Relaxed structures: VN

Films of VN with (11-20) faces were cut to different thicknesses. Each has the bulk's composition, and bare surfaces. The in-plane lattice was held at the bulk's, and all atoms relaxed.

The (11-20) surface of VN (P-6m2), 4.1 Å film, relaxed in PBEsol (Quantum ESPRESSO):
6
Lattice="2.6211 0 0 0 4.6946 0 0 0 15.71" pbc="T T F"
N 0 0.694 6.58
V 1.311 4.026 6.602
V 1.311 1.54 7.855
N 0 3.104 7.855
N 0 0.694 9.13
V 1.311 4.026 9.108
